Computed properties of MgCdZnS3 (Cmc21)

MgCdZnS3 was derived from MgCdZnO3 (Cmc21; itself made from ZnO by substitution) by replacing O by S.

How was it computed?
PBE: plane-wave DFT (VASP), gave the structure
HSE06@PBE: hybrid DFT (GPAW), at the PBE geometry
SevenNet-l3i5: machine-learned potential, relaxed for itself

Computing times, on virtual CPUs of a shared server
Method | k-points | One run
PBE (VASP) | 7×4×7 | not given
r2SCAN (GPAW) | 7×4×7 | 26 min on 8 CPUs
HSE06@PBE (GPAW) | 4×3×4 | 19 min on 8 CPUs
SevenNet-l3i5 | n/a | under 1 s on 1 CPU
One run is the wall time to compute the 12-atom cell from scratch, at fixed geometry with those k-points, plus any analysis of its bands, orbitals and charges, which differs between methods.

The formation energy's elemental references include the S8 molecule.

Where are the atoms?
data_MgCdZnS3
_symmetry_space_group_name_H-M 'Cmc21'
_symmetry_Int_Tables_number 36
_cell_length_a 4.019
_cell_length_b 21.078
_cell_length_c 6.532
_cell_angle_alpha 90
_cell_angle_beta 90
_cell_angle_gamma 90
loop_
_atom_site_label
_atom_site_fract_x
_atom_site_fract_y
_atom_site_fract_z
S1 0 0.552 0.1351
S2 0 0.1023 0.6195
S3 0 0.2164 0.1072
Mg1 0 0.105 0.9994
Zn1 0 0.4479 0
Cd1 0 0.2179 0.4979

Mg has 4 S at 2.45 to 2.48 Å; Zn has 4 S at 2.37 to 2.40 Å; Cd has 4 S at 2.54 to 2.56 Å.

What does the calculation predict?
Property | Method and value
Band gap (eV) | PBE gives 1.93, HSE06@PBE gives 2.87
Formation energy (eV/atom) | PBE gives −0.940, SevenNet-l3i5 gives −0.943
Volume per atom (Å³) | PBE gives 23.06, SevenNet-l3i5 gives 23.11
Bulk modulus (GPa) | SevenNet-l3i5 gives 57
Harmonic-mean electron mass (m_e) | PBE gives 0.200
Harmonic-mean hole mass (m_e) | PBE gives 0.56

In PBE the gap is direct; the valence edge is mainly S p; the conduction edge is mainly S s, Cd s and Zn s.

What is known of its stability?
At 0 K, SevenNet-l3i5 finds no imaginary vibration in a supercell of 48 atoms.